Tetragonal In6BP5As2 from first principles

This crystal was built from In6GaP5As2 (I4mm; itself made from InP by substitution) by replacing Ga by B.

How was it computed?
Structure relaxed by r2SCAN in the program VASP. Relaxed separately: PBEsol (VASP) and the machine-learned potential PET-OMAD-S.

Computing times, on virtual CPUs of a shared Intel Xeon server
Method | k-points | One run
r2SCAN (VASP) | 8×8×8 | 3.5 min on 16 CPUs
PBEsol (VASP) | 8×8×8 | 3.5 min on 12 CPUs
LAK (VASP) | 8×8×8 | 33 min on 8 CPUs
PET-OMAD-S | n/a | under 1 s on 1 CPU
One run is the wall time to compute the 14-atom cell from scratch, at fixed geometry with those k-points, plus any analysis of its bands, orbitals and charges, which differs between methods.

A machine-learned potential finds that this structure, once disturbed, distorts and gains at least 71 meV per atom. The formation energy's elemental references include orthorhombic P. The density of states is a broadened average over interpolated bands, and can be 20% or more from the value at the Fermi level itself.

Where are the atoms?
{"space_group": "I4mm (No. 107)", "abc_angstrom": [3.831, 3.831, 39.892], "angles": [90, 90, 90], "sites": [["P", "2a", 0, 0, 0.0494], ["P", "2a", 0, 0, 0.633], ["P", "2a", 0, 0, 0.2108], ["P", "2a", 0, 0, 0.7868], ["P", "2a", 0, 0, 0.9538], ["B", "2a", 0, 0, 0.0016], ["As", "2a", 0, 0, 0.3681], ["As", "2a", 0, 0, 0.5016], ["In", "2a", 0, 0, 0.5693], ["In", "2a", 0, 0, 0.1439], ["In", "2a", 0, 0, 0.7147], ["In", "2a", 0, 0, 0.2802], ["In", "2a", 0, 0, 0.8529], ["In", "2a", 0, 0, 0.434]]}

What does the calculation predict?
Property | r2SCAN | PBEsol | PET-OMAD-S
Formation energy (eV/atom) | 0.050 | 0.099 | 0.100
Volume per atom (Å³) | 20.91 | 20.44 | 20.43
Density of states within 0.4 eV of E_F (states/eV per atom) | 0.33 | 0.35 | n/a

It has no band gap in r2SCAN.

What is known of its stability?
At 0 K, PET-OMAD-S finds it unstable, with imaginary vibration at the zone centre (down to 376i cm⁻¹). In r2SCAN it is unstable against its elements.